Relaxed structures from a DFT study of As on O's site in HfO2 (P42/nmc)

They can include metastable forms and reference structures, such as a clean host or a free molecule. Learned potentials proposed many of the starting structures, and made any amorphous part.

A periodic cell (AsHf48O95, charge +7), relaxed in r2SCAN:
144
Lattice="0 -7.1528 10.4038 7.1528 -10.7293 0 7.1528 10.7293 0" pbc="T T T"
O 7.979 -6.017 0.205
O 7.977 -2.605 0.197
O 8.018 0.887 0.237
O 7.984 7.821 0.222
O 4.55 -6.312 0.294
O 11.75 -2.619 0.318
O 11.699 0.905 0.272
O 7.979 4.399 0.274
O 4.022 -2.537 0.391
O 4.048 4.335 0.37
O 4.086 0.903 0.454
As 2.38 0.9 1.019
Hf 4.463 -4.485 1.247
Hf 7.805 -7.692 1.313
Hf 11.626 -4.444 1.257
Hf 0.659 -1.239 1.319
Hf 8.16 -0.873 1.309
Hf 11.644 -0.863 1.329
Hf 8.159 2.645 1.33
Hf 11.627 2.67 1.348
O 7.8 -9.83 1.429
Hf 8.082 -4.297 1.375
Hf 8.097 6.105 1.405
Hf 4.684 -0.969 1.454
Hf 4.683 2.775 1.468
O 2.595 -0.44 2.238
O 2.597 2.241 2.235
O 6.246 -4.346 2.324
O 6.251 6.13 2.341
O 9.863 -4.541 2.373
O 2.728 -4.378 2.396
O 9.885 -0.96 2.352
O 6.436 -0.942 2.396
O 9.876 2.732 2.383
O 6.435 2.756 2.417
O 6.214 -8.062 2.485
O 13.367 -0.876 2.489
O 8.143 0.894 2.848
O 8.066 -6.297 2.856
O 4.502 -6.184 2.887
O 11.659 -2.765 2.893
O 8.124 -2.72 2.883
O 0.919 -2.631 2.869
O 4.663 0.907 2.936
O 11.579 0.892 2.888
O 8.139 4.538 2.923
O 4.448 -2.414 2.964
O 4.444 4.238 2.953
Hf 6.311 -2.64 3.947
Hf 9.898 -2.605 3.921
Hf 6.325 4.485 3.947
Hf 6.091 -9.823 4.043
Hf 2.752 -6.278 3.965
Hf 6.237 -6.224 3.97
Hf 9.847 -6.094 3.993
Hf 2.702 -2.809 4.019
Hf 13.4 -2.67 3.974
Hf 6.422 0.911 3.963
Hf 9.848 0.93 3.978
Hf 2.947 0.899 4.117
O 9.875 -7.971 4.891
O 2.71 -0.937 4.922
O 6.309 -11.622 5.011
O 6.286 -8.017 5.012
O 2.713 -4.522 5.024
O 13.464 -4.454 4.983
O 6.301 -4.439 4.964
O 9.837 -4.364 5.003
O 9.892 -0.856 4.986
O 6.226 -0.84 4.991
O 6.219 2.674 5.009
O 9.954 2.681 4.985
O 8.112 -9.815 5.196
O 4.595 -9.832 5.493
O 4.552 -6.239 5.498
O 8.108 -6.208 5.462
O 11.62 -6.172 5.487
O 0.939 -2.699 5.475
O 4.493 -2.703 5.508
O 8.021 -2.61 5.479
O 11.683 -2.641 5.483
O 8.075 0.927 5.469
O 8.023 4.44 5.499
O 4.385 0.906 5.561
Hf 8.079 -11.608 6.42
Hf 8.105 -8.038 6.403
Hf 4.543 -8.021 6.542
Hf 11.635 -7.958 6.494
Hf 0.822 -4.464 6.546
Hf 4.543 -4.449 6.527
Hf 8.092 -4.404 6.499
Hf 11.628 -4.409 6.521
Hf 8.066 -0.856 6.537
Hf 4.522 -0.926 6.559
Hf 11.663 -0.903 6.576
Hf 7.954 2.683 6.575
O 9.833 -11.726 7.545
O 2.686 -7.977 7.544
O 9.851 -8.043 7.516
O 6.324 -11.601 7.558
O 6.369 -8.043 7.565
O 2.71 -4.52 7.562
O 6.326 -4.446 7.58
O 9.872 -4.434 7.583
O 13.347 -4.424 7.602
O 6.308 -0.9 7.581
O 9.849 -0.769 7.589
O 6.189 2.663 7.611
O 8.109 -9.847 7.923
O 0.772 -6.248 8.042
O 8.107 -6.227 8.039
O 8.046 -13.481 8.077
O 4.487 -9.76 8.118
O 4.592 -6.285 8.06
O 11.602 -6.268 8.063
O 4.488 -2.698 8.118
O 8.105 -2.658 8.076
O 11.614 -2.576 8.074
O 4.461 0.801 8.105
O 8.038 0.96 8.091
Hf 2.686 -6.25 8.672
Hf 6.346 -9.773 9.007
Hf 9.845 -9.757 9.041
Hf 6.265 -13.32 9.102
Hf 2.68 -9.989 9.108
Hf 6.388 -6.263 9.053
Hf 9.838 -6.252 9.093
Hf 13.302 -6.252 9.1
Hf 9.867 -2.759 9.117
Hf 6.323 -2.746 9.075
Hf 2.679 -2.495 9.08
Hf 6.23 0.813 9.128
O 6.005 -11.469 10.096
O 9.883 -11.477 10.141
O 6.015 -1.034 10.12
O 6.378 -15.195 10.197
O 6.049 -7.992 10.186
O 9.87 -8.023 10.15
O 13.536 -8.024 10.203
O 2.071 -7.604 10.197
O 2.065 -4.911 10.2
O 6.057 -4.536 10.205
O 9.858 -4.505 10.194
O 9.871 -1.012 10.169

A periodic cell (AsHf48O95, charge +6, atomic moments summing to 0.9 μB), relaxed in r2SCAN:
144
Lattice="0 -7.1528 10.4038 7.1528 -10.7293 0 7.1528 10.7293 0" pbc="T T T"
O 4.488 -6.355 0.238
O 7.818 -5.956 0.179
O 7.977 -2.683 0.171
O 8.03 0.835 0.196
O 7.852 7.709 0.203
O 11.697 -2.668 0.265
O 11.721 0.859 0.258
O 8.001 4.386 0.259
O 4.096 -2.601 0.399
O 4.268 0.882 0.405
O 4.152 4.321 0.371
As 2.448 0.897 0.929
O 7.814 -9.852 1.013
Hf 7.852 -7.685 1.18
Hf 4.528 -4.522 1.171
Hf 11.69 -4.494 1.196
Hf 0.727 -1.291 1.182
Hf 8.215 -0.932 1.248
Hf 11.724 -0.918 1.315
Hf 8.21 2.596 1.254
Hf 11.712 2.636 1.321
Hf 8.175 -4.329 1.395
Hf 4.725 -0.997 1.407
Hf 4.751 2.737 1.439
Hf 8.189 6.065 1.408
O 2.579 -0.431 2.146
O 2.576 2.207 2.147
O 6.278 -4.286 2.235
O 6.478 -0.953 2.339
O 9.934 -0.986 2.3
O 9.928 2.724 2.307
O 6.291 6.075 2.283
O 6.34 -8.179 2.436
O 2.832 -4.454 2.391
O 9.969 -4.521 2.388
O 13.497 -0.824 2.425
O 6.499 2.723 2.386
O 4.633 -6.285 2.82
O 8.133 -6.281 2.773
O 1 -2.681 2.791
O 11.764 -2.692 2.845
O 8.196 0.871 2.796
O 8.185 -2.73 2.863
O 4.678 0.896 2.913
O 11.622 0.862 2.862
O 4.481 4.167 2.947
O 8.2 4.528 2.939
O 4.468 -2.368 2.965
Hf 2.874 -6.308 3.88
Hf 6.354 -2.654 3.902
Hf 13.496 -2.696 3.927
Hf 9.986 -2.625 3.873
Hf 6.47 0.892 3.904
Hf 9.889 0.905 3.924
Hf 6.379 4.451 3.924
Hf 6.141 -9.865 4.014
Hf 6.339 -6.275 3.955
Hf 9.904 -6.114 3.981
Hf 2.755 -2.853 3.995
Hf 2.961 0.865 4.08
O 9.893 -8.004 4.832
O 6.376 -4.464 4.881
O 13.488 -4.478 4.923
O 2.732 -0.978 4.869
O 9.935 -0.875 4.944
O 6.252 -0.844 4.933
O 10.057 2.661 4.891
O 6.367 -11.673 4.95
O 6.336 -8.052 4.969
O 2.764 -4.583 4.977
O 9.852 -4.37 4.974
O 6.219 2.632 4.973
O 8.144 -9.854 5.174
O 4.628 -6.259 5.444
O 8.143 -6.242 5.416
O 0.987 -2.754 5.424
O 11.703 -2.673 5.433
O 8.12 0.923 5.421
O 4.644 -9.871 5.47
O 11.61 -6.193 5.47
O 4.524 -2.748 5.486
O 8.029 -2.616 5.456
O 4.371 0.871 5.54
O 7.986 4.402 5.516
Hf 8.1 -11.662 6.413
Hf 8.113 -8.072 6.385
Hf 4.532 -8.045 6.494
Hf 11.64 -7.991 6.463
Hf 0.837 -4.507 6.514
Hf 4.527 -4.498 6.507
Hf 8.096 -4.412 6.454
Hf 11.626 -4.428 6.505
Hf 4.513 -0.955 6.518
Hf 8.083 -0.863 6.507
Hf 11.636 -0.939 6.528
Hf 7.944 2.654 6.567
O 2.681 -7.932 7.419
O 9.857 -11.748 7.503
O 6.312 -11.622 7.484
O 6.368 -8.086 7.513
O 9.865 -8.079 7.468
O 2.704 -4.612 7.48
O 6.331 -4.494 7.528
O 9.864 -4.481 7.54
O 6.306 -0.953 7.518
O 13.372 -4.463 7.556
O 9.856 -0.827 7.553
O 6.187 2.636 7.585
O 8.119 -9.889 7.899
O 8.054 -13.468 8.017
O 4.581 -6.324 8.039
O 8.099 -6.294 7.997
O 11.613 -6.29 8.046
O 11.606 -2.636 8.015
O 8.04 0.908 8.041
O 4.457 -9.735 8.084
O 0.781 -6.294 8.112
O 4.475 -2.796 8.098
O 8.105 -2.707 8.05
O 4.466 0.763 8.062
Hf 2.685 -6.299 8.731
Hf 6.261 -13.331 9.033
Hf 9.865 -9.855 9.025
Hf 6.338 -9.802 8.954
Hf 6.38 -6.309 9.025
Hf 9.832 -6.304 9.044
Hf 6.321 -2.792 9.033
Hf 2.692 -9.936 9.117
Hf 13.301 -6.287 9.11
Hf 9.871 -2.764 9.099
Hf 2.691 -2.649 9.086
Hf 6.235 0.753 9.076
O 5.878 -11.501 9.951
O 2.183 -8.041 9.992
O 2.161 -4.525 10.011
O 5.95 -1.079 10.017
O 9.859 -11.586 10.135
O 6.09 -8.055 10.13
O 9.848 -8.08 10.091
O 9.837 -4.551 10.126
O 6.338 -15.186 10.152
O 13.507 -8.106 10.159
O 6.136 -4.558 10.169
O 9.837 -1 10.157

A periodic cell (AsHf20O39, charge -1), relaxed in r2SCAN:
60
Lattice="3.5764 7.1528 -5.2019 3.5764 7.1528 5.2019 7.1528 -3.5764 -5.2019" pbc="T T T"
O 9.687 2.446 -7.972
O 8.274 4.529 -7.632
Hf 6.488 4.472 -6.65
Hf 9.908 4.29 -6.373
O 9.714 6.189 -5.695
O 6.586 6.146 -5.588
O 6.042 2.822 -5.501
O 10.029 2.483 -5.421
O 7.958 1.009 -5.012
O 8.155 4.298 -5.002
O 8.106 8.041 -5.008
O 11.494 7.947 -4.877
O 4.193 4.527 -4.706
Hf 8.056 6.228 -4.066
Hf 11.635 9.844 -4.076
Hf 11.685 6.209 -3.877
Hf 8.153 9.758 -3.943
Hf 8.339 -0.554 -3.802
Hf 4.512 2.665 -3.85
Hf 8.123 2.717 -3.758
Hf 4.487 6.02 -3.424
O 6.436 -0.617 -3.08
O 9.798 5.89 -3.143
O 6.286 2.565 -2.924
O 9.952 2.72 -2.906
O 2.716 2.685 -2.791
O 6.395 6.019 -2.849
O 9.93 9.818 -2.833
O 6.444 9.9 -2.712
O 4.541 0.93 -2.388
O 8.076 7.992 -2.446
O 8.205 0.963 -2.293
O 8.004 4.223 -2.308
O 11.447 7.702 -2.271
O 4.479 4.361 -2.078
O 4.532 7.784 -2.129
O 8.167 11.823 -2.12
Hf 9.869 4.476 -1.54
Hf 2.769 0.795 -1.383
Hf 6.333 0.848 -1.371
Hf 2.504 4.384 -1.354
Hf 6.338 8.098 -1.264
Hf 9.739 8.159 -1.253
Hf 6.324 4.493 -1.153
Hf 6.405 11.658 -1.172
O 9.423 6.287 -0.584
O 9.414 2.68 -0.427
O 6.314 2.603 -0.295
O 6.243 6.355 -0.286
O 6.199 9.819 -0.195
O 2.853 2.849 -0.107
O 8.018 8.12 0.239
As 0.808 0.847 0.315
O 7.832 4.51 0.324
O 4.4 8.046 0.287
O 4.883 4.435 0.535
Hf 8.223 6.279 1.225
Hf 4.605 6.262 1.313
O 6.421 6.297 2.302
O 4.605 8.009 2.743

A periodic cell (AsHf20O39, charge -1), relaxed in r2SCAN:
60
Lattice="3.5764 7.1528 -5.2019 3.5764 7.1528 5.2019 7.1528 -3.5764 -5.2019" pbc="T T T"
O 9.612 2.353 -8.027
O 8.109 4.421 -7.6
Hf 6.37 4.4 -6.51
Hf 9.83 4.496 -6.416
O 6.803 6.197 -5.792
O 13.018 9.866 -5.571
O 6.175 2.659 -5.464
O 10.037 2.671 -5.499
O 9.787 6.262 -5.455
O 8.178 1.018 -4.862
O 8.168 4.355 -4.91
O 8.208 8.133 -4.944
O 4.442 4.553 -4.844
O 11.447 8.049 -4.772
Hf 7.999 6.321 -4.063
Hf 11.581 9.965 -4.036
Hf 4.517 2.696 -3.897
Hf 8.031 9.874 -3.893
Hf 8.078 -0.661 -3.824
Hf 11.575 6.306 -3.81
Hf 8.117 2.735 -3.717
Hf 4.391 5.979 -3.392
O 6.356 5.844 -2.975
O 2.719 2.607 -2.897
O 9.977 2.593 -2.878
O 6.273 2.673 -2.88
O 9.691 6.155 -2.879
O 6.358 -0.945 -2.797
O 9.874 9.71 -2.847
O 6.246 9.879 -2.8
O 4.626 0.894 -2.401
O 7.911 7.991 -2.395
O 8.087 0.933 -2.23
O 8.098 4.204 -2.218
O 4.447 7.754 -2.166
O 8.155 11.551 -2.216
O 4.441 4.3 -2.148
O 11.509 7.641 -2.108
Hf 2.753 0.899 -1.52
Hf 9.887 4.553 -1.368
Hf 9.671 8.066 -1.363
Hf 6.323 4.515 -1.251
Hf 6.365 11.734 -1.26
Hf 6.307 0.942 -1.196
Hf 2.55 4.444 -1.224
Hf 6.202 8.211 -1.227
O 6.099 6.361 -0.436
O 2.891 2.742 -0.259
O 6.339 2.728 -0.26
O 9.764 6.363 -0.223
O 6.238 9.963 -0.226
O 7.948 8.085 0.227
O 4.465 8.182 0.243
As 1.072 0.69 0.283
O 7.887 4.651 0.286
O 4.679 4.491 0.422
Hf 4.539 6.362 1.177
Hf 8.182 6.346 1.344
O 6.314 6.405 2.178
O 4.467 8.094 2.715

A periodic cell (AsHf20O39, charge +1), relaxed in r2SCAN:
60
Lattice="3.5764 7.1528 -5.2019 3.5764 7.1528 5.2019 7.1528 -3.5764 -5.2019" pbc="T T T"
O 9.617 2.504 -7.968
O 8.13 4.57 -7.669
Hf 6.414 4.401 -6.549
Hf 9.872 4.384 -6.439
O 6.61 6.159 -5.654
O 9.909 6.201 -5.587
O 10.021 2.587 -5.48
O 6.268 2.672 -5.476
O 13.204 9.779 -5.439
O 8.174 4.362 -5.022
O 8.163 7.983 -5.031
O 8.127 0.969 -4.909
O 4.41 4.385 -4.934
O 11.376 8.082 -4.81
Hf 7.943 6.175 -3.966
Hf 8.106 9.746 -4.035
Hf 11.553 9.932 -4.025
Hf 11.553 6.318 -3.937
Hf 4.453 2.608 -3.832
Hf 8.065 2.756 -3.824
Hf 4.252 5.877 -3.67
Hf 8.22 -0.518 -3.64
O 6.35 -0.654 -2.959
O 9.775 5.937 -3.005
O 6.143 5.996 -2.992
O 2.609 2.495 -2.891
O 6.256 2.695 -2.905
O 9.91 2.857 -2.871
O 9.83 9.831 -2.851
O 6.459 10.019 -2.781
O 7.948 7.94 -2.468
O 4.621 0.957 -2.434
O 7.909 4.414 -2.426
O 4.469 8.047 -2.323
O 8.215 11.916 -2.251
O 8.17 1.058 -2.229
O 4.334 4.314 -2.248
O 11.46 7.744 -2.234
Hf 2.938 0.858 -1.357
Hf 9.671 8.103 -1.356
Hf 6.339 0.871 -1.28
Hf 2.483 4.407 -1.284
Hf 6.17 4.495 -1.303
Hf 9.587 4.513 -1.342
Hf 6.46 11.694 -1.296
Hf 6.214 8.141 -1.235
O 6.195 6.315 -0.401
O 9.512 6.357 -0.424
O 2.935 2.736 -0.276
O 6.259 2.687 -0.304
O 6.069 9.942 -0.288
O 7.943 4.534 0.169
O 7.921 8.154 0.173
As 0.926 0.896 0.39
O 4.716 4.444 0.377
O 4.473 8.048 0.36
Hf 8.136 6.342 1.234
Hf 4.538 6.203 1.261
O 6.314 6.593 2.182
O 4.472 8.052 3.677

A periodic cell (AsHf20O39, charge +1), relaxed in r2SCAN:
60
Lattice="3.5764 7.1528 -5.2019 3.5764 7.1528 5.2019 7.1528 -3.5764 -5.2019" pbc="T T T"
O 9.546 2.509 -7.887
O 10.013 6.204 -7.814
O 8.055 4.551 -7.526
Hf 6.325 4.436 -6.459
Hf 9.791 4.463 -6.386
Hf 9.917 7.953 -6.317
O 5.958 2.618 -5.695
O 6.566 6.311 -5.732
O 6.435 -0.821 -5.284
O 9.997 2.71 -5.343
O 9.795 6.202 -5.278
O 13.493 9.879 -5.312
O 4.487 4.475 -5.063
O 8.161 8.182 -5.087
O 8.004 1.289 -5.041
O 8.048 4.434 -4.945
O 11.679 7.939 -4.874
Hf 4.505 2.567 -4.131
Hf 7.85 6.398 -4.029
As 5.257 8.157 -3.977
Hf 11.568 9.851 -4.041
Hf 7.985 9.838 -3.883
Hf 4.659 -0.916 -3.782
Hf 7.94 -0.266 -3.826
Hf 8.206 2.878 -3.686
Hf 4.152 5.89 -3.698
Hf 11.474 6.182 -3.706
O 6.238 2.939 -3.132
O 6.203 5.782 -3.035
O 9.86 9.682 -2.977
O 10.031 2.783 -2.743
O 9.6 6.182 -2.749
O 4.765 0.946 -2.486
O 7.91 8.039 -2.464
O 4.221 4.304 -2.384
O 8.291 11.757 -2.444
O 8.002 1.167 -2.278
O 8.068 4.278 -2.167
O 4.441 7.545 -2.216
O 11.573 7.679 -2.227
Hf 2.887 0.953 -1.602
Hf 6.107 4.355 -1.491
Hf 9.729 7.985 -1.4
Hf 6.442 11.698 -1.371
Hf 2.538 4.517 -1.176
Hf 9.788 4.523 -1.205
Hf 6.242 7.909 -1.204
O 6.48 9.814 -0.622
O 6.487 2.685 -0.375
O 6.121 6.087 -0.386
O 2.511 2.613 -0.349
O 4.474 4.327 0.143
O 7.996 7.847 0.128
O 4.568 8.079 0.312
O 8.229 4.542 0.35
Hf 4.584 6.136 1.177
O 6.293 9.536 2.037
O 2.71 3.468 2.082
O 6.353 6.552 2.122
O 4.475 8.249 3.16

A periodic cell (AsHf20O39, charge +7), relaxed in HSE06:
60
Lattice="3.5764 7.1528 -5.2019 3.5764 7.1528 5.2019 7.1528 -3.5764 -5.2019" pbc="T T T"
O 9.844 2.678 -7.795
O 9.907 6.183 -7.774
O 8.044 4.505 -7.577
Hf 6.193 4.421 -6.518
Hf 9.632 4.597 -6.294
O 5.716 6.679 -5.503
O 6.273 2.623 -5.306
O 9.787 2.775 -5.284
O 13.518 9.914 -5.271
O 9.761 6.41 -5.189
O 8.154 0.976 -5.079
O 11.698 8.142 -5.058
O 4.54 4.393 -5.049
O 7.924 4.619 -4.983
O 7.698 8.063 -4.784
As 5.999 8.034 -4.31
Hf 11.704 6.298 -4.023
Hf 7.863 -0.628 -3.877
Hf 4.617 2.616 -3.89
Hf 8.049 2.746 -3.907
O 4.279 8.03 -3.867
Hf 4.297 5.96 -3.824
Hf 11.68 9.838 -3.809
Hf 8.276 6.286 -3.666
Hf 8.232 9.893 -3.708
O 6.193 9.363 -3.069
O 6.193 6.734 -3.045
O 2.751 2.69 -2.886
O 6.354 2.657 -2.663
O 9.73 2.785 -2.673
O 9.97 6.205 -2.628
O 9.937 9.917 -2.636
O 11.659 8.031 -2.482
O 4.613 0.842 -2.394
O 8.146 0.835 -2.444
O 4.546 4.463 -2.406
O 7.957 11.533 -2.419
O 7.911 4.688 -2.341
O 8.217 8.049 -2.288
Hf 2.67 0.852 -1.873
Hf 9.692 4.484 -1.355
Hf 6.408 0.897 -1.319
Hf 2.678 4.559 -1.306
Hf 9.996 8.015 -1.283
Hf 6.281 11.783 -1.207
Hf 6.191 4.287 -1.13
Hf 6.425 8.028 -1.123
O 2.061 2.174 -0.328
O 6.02 6.155 -0.319
O 6.253 9.893 -0.321
O 9.849 6.266 -0.053
O 4.443 8.129 -0.144
O 6.155 2.558 -0.01
O 4.222 4.29 0.182
O 8.015 4.414 0.188
O 7.876 7.955 0.326
Hf 4.399 6.301 1.146
Hf 8.148 6.133 1.394
O 6.243 6.17 2.307
O 4.44 8.001 2.458

A periodic cell (AsHf20O39, charge +6, net moment 1 μB), relaxed in HSE06:
60
Lattice="3.5764 7.1528 -5.2019 3.5764 7.1528 5.2019 7.1528 -3.5764 -5.2019" pbc="T T T"
O 9.894 2.842 -7.811
O 9.944 6.09 -7.812
O 7.951 4.569 -7.504
Hf 6.155 4.438 -6.431
Hf 9.617 4.531 -6.309
O 5.787 6.31 -5.609
O 6.23 2.685 -5.291
O 9.772 2.712 -5.286
O 13.466 9.895 -5.284
O 9.781 6.36 -5.228
O 8.041 1.045 -5.031
O 4.329 4.288 -4.976
O 11.662 8.147 -5.001
O 7.984 4.577 -4.915
O 7.882 8.053 -4.793
As 6.058 8.047 -4.392
O 4.269 8.042 -4.256
Hf 11.704 6.285 -4.033
Hf 7.868 -0.619 -3.929
Hf 8.056 2.757 -3.857
Hf 4.286 5.951 -3.872
Hf 4.654 2.584 -3.818
Hf 11.709 9.854 -3.782
Hf 8.3 6.276 -3.68
Hf 8.267 9.89 -3.708
O 6.153 6.758 -3.109
O 6.169 9.34 -3.144
O 2.752 2.53 -3.038
O 9.74 2.744 -2.683
O 9.992 6.282 -2.658
O 6.362 2.678 -2.631
O 9.959 9.849 -2.644
O 4.637 0.808 -2.359
O 8.102 0.816 -2.43
O 4.504 4.455 -2.373
O 11.758 8.065 -2.438
O 7.966 11.486 -2.358
O 7.957 4.707 -2.294
O 8.185 8.048 -2.268
Hf 2.669 0.847 -1.788
Hf 6.395 0.885 -1.254
Hf 9.754 4.509 -1.294
Hf 10.015 8.064 -1.314
Hf 2.697 4.506 -1.201
Hf 6.245 11.761 -1.213
Hf 6.213 4.314 -1.116
Hf 6.43 8.018 -1.136
O 2.216 2.563 -0.462
O 6.019 9.859 -0.498
O 6.016 6.178 -0.402
O 9.829 6.303 -0.09
O 6.182 2.593 -0.017
O 4.398 8.063 0.014
O 4.312 4.352 0.261
O 8.014 4.441 0.253
O 7.873 7.992 0.325
Hf 4.388 6.319 1.202
Hf 8.149 6.166 1.407
O 6.231 6.293 2.181
O 4.376 7.988 2.691

A periodic cell (AsHf20O39, charge +5), relaxed in HSE06:
60
Lattice="3.5764 7.1528 -5.2019 3.5764 7.1528 5.2019 7.1528 -3.5764 -5.2019" pbc="T T T"
O 9.672 2.581 -7.821
O 8.052 4.575 -7.571
Hf 6.25 4.508 -6.458
Hf 9.824 4.546 -6.44
O 6.016 6.483 -5.737
O 6.242 2.681 -5.371
O 9.804 2.75 -5.332
O 9.776 6.426 -5.311
O 13.642 10.074 -5.235
O 7.945 4.576 -4.982
O 11.783 8.174 -4.988
O 8.05 0.977 -4.941
O 4.509 4.495 -4.934
O 7.643 8.091 -4.86
As 5.946 7.949 -4.417
Hf 4.561 2.6 -4.027
Hf 8.03 2.803 -3.935
Hf 11.61 6.362 -3.943
Hf 7.95 -0.721 -3.842
Hf 8.239 6.252 -3.799
Hf 11.592 9.866 -3.8
Hf 8.217 9.888 -3.706
Hf 4.233 6.073 -3.634
O 6.263 6.599 -3.157
O 2.718 2.628 -3.082
O 6.252 9.4 -3.133
O 6.264 -0.863 -2.716
O 6.352 2.669 -2.726
O 9.694 2.708 -2.698
O 9.899 6.198 -2.722
O 9.927 9.904 -2.65
O 4.618 0.929 -2.484
O 7.91 4.654 -2.385
O 4.331 7.937 -2.372
O 11.583 7.942 -2.376
O 8.176 8.034 -2.36
O 8.019 11.595 -2.377
O 8.195 0.699 -2.345
O 4.448 4.468 -2.339
Hf 2.707 0.902 -1.906
Hf 6.404 0.901 -1.405
Hf 9.72 4.47 -1.425
Hf 6.232 8.035 -1.29
Hf 6.171 4.288 -1.167
Hf 2.598 4.455 -1.203
Hf 9.867 7.989 -1.236
Hf 6.363 11.822 -1.137
O 2.191 2.458 -0.521
O 5.949 6.172 -0.474
O 6.393 9.882 -0.454
O 6.124 2.52 -0.055
O 9.968 6.103 -0.101
O 7.919 4.405 0.186
O 8.028 7.912 0.174
O 4.46 8.159 0.182
O 4.253 4.325 0.254
Hf 4.382 6.297 1.191
Hf 8.151 6.158 1.3
O 6.269 6.323 2.086
O 4.363 7.951 2.72

A periodic cell (AsHf20O39, charge +4, net moment 1 μB), relaxed in HSE06:
60
Lattice="3.5764 7.1528 -5.2019 3.5764 7.1528 5.2019 7.1528 -3.5764 -5.2019" pbc="T T T"
O 9.652 2.596 -7.849
O 8.028 4.538 -7.6
Hf 6.233 4.494 -6.522
Hf 9.819 4.51 -6.455
O 6.013 6.312 -5.692
O 6.209 2.727 -5.4
O 9.883 6.33 -5.369
O 9.809 2.744 -5.309
O 13.596 10.054 -5.253
O 7.989 1.07 -4.957
O 7.986 4.581 -5.017
O 8.02 8.078 -5.01
O 11.741 8.176 -4.968
O 4.359 4.417 -4.906
As 5.824 7.932 -4.397
Hf 4.578 2.578 -3.969
Hf 11.686 6.347 -3.955
Hf 7.925 -0.606 -3.892
Hf 8.018 2.859 -3.918
Hf 8.261 6.298 -3.897
Hf 11.592 9.908 -3.852
Hf 8.206 9.834 -3.81
Hf 4.2 6.032 -3.668
O 6.259 6.614 -3.206
O 6.199 9.34 -3.19
O 2.753 2.561 -3.033
O 6.27 -0.931 -2.77
O 6.309 2.674 -2.752
O 9.903 6.188 -2.791
O 9.706 2.732 -2.701
O 9.9 9.844 -2.729
O 4.607 0.862 -2.48
O 7.904 4.654 -2.429
O 11.605 7.92 -2.363
O 8.133 8.028 -2.37
O 7.964 11.521 -2.36
O 8.139 0.743 -2.345
O 4.458 4.508 -2.306
O 4.374 7.808 -2.247
Hf 2.743 0.908 -1.699
Hf 9.708 4.518 -1.41
Hf 6.322 0.888 -1.328
Hf 6.235 8.021 -1.272
Hf 9.864 8.042 -1.287
Hf 6.204 4.354 -1.197
Hf 2.61 4.515 -1.193
Hf 6.306 11.803 -1.141
O 2.223 2.642 -0.478
O 6.189 9.862 -0.462
O 6.105 6.191 -0.41
O 9.968 6.182 -0.15
O 6.224 2.632 -0.11
O 7.992 4.457 0.161
O 8.036 7.967 0.174
O 4.312 4.371 0.276
O 4.474 8.081 0.306
Hf 8.094 6.205 1.299
Hf 4.373 6.293 1.289
O 6.249 6.298 2.178
O 4.404 7.935 2.907

A periodic cell (AsHf20O39, charge +3), relaxed in HSE06:
60
Lattice="3.5764 7.1528 -5.2019 3.5764 7.1528 5.2019 7.1528 -3.5764 -5.2019" pbc="T T T"
O 9.449 2.602 -7.811
O 7.978 4.59 -7.63
Hf 6.25 4.439 -6.489
Hf 9.788 4.45 -6.468
O 6.434 6.458 -5.67
O 6.108 2.639 -5.58
O 9.827 6.219 -5.353
O 6.477 -0.985 -5.303
O 9.881 2.726 -5.32
O 13.408 9.945 -5.279
O 8.267 8.131 -5.074
O 4.455 4.486 -5.002
O 7.984 4.473 -5.047
O 8.018 1.055 -4.907
O 11.623 8.078 -4.903
As 5.724 7.505 -4.258
Hf 4.548 2.58 -4.079
Hf 8.143 6.288 -3.975
Hf 11.466 9.98 -4.027
Hf 7.955 9.735 -3.869
Hf 8.049 -0.592 -3.809
Hf 8.099 2.82 -3.821
Hf 11.616 6.297 -3.823
Hf 3.974 5.89 -3.636
O 6.099 6.031 -3.21
O 2.766 2.601 -2.99
O 6.249 2.933 -2.998
O 9.784 9.78 -2.888
O 9.786 6.23 -2.792
O 6.238 9.989 -2.762
O 6.366 -0.939 -2.698
O 9.845 2.771 -2.736
O 4.726 0.959 -2.542
O 8.051 0.999 -2.363
O 8.023 4.569 -2.43
O 7.952 7.94 -2.408
O 8.113 11.793 -2.353
O 4.421 7.813 -2.341
O 4.287 4.441 -2.249
O 11.582 7.751 -2.22
Hf 2.857 1.012 -1.726
Hf 6.2 4.441 -1.412
Hf 9.753 4.494 -1.361
Hf 9.768 7.957 -1.35
Hf 6.34 11.68 -1.296
Hf 6.33 0.845 -1.198
Hf 6.175 8.076 -1.19
Hf 2.547 4.479 -1.119
O 5.948 6.205 -0.461
O 6.387 2.737 -0.355
O 2.437 2.562 -0.252
O 6.312 9.874 -0.273
O 7.994 4.601 0.141
O 8.014 7.899 0.12
O 4.31 4.336 0.313
O 4.501 8.105 0.307
Hf 4.484 6.207 1.224
Hf 8.21 6.24 1.358
O 6.327 6.525 2.123
O 4.467 8.138 3.03
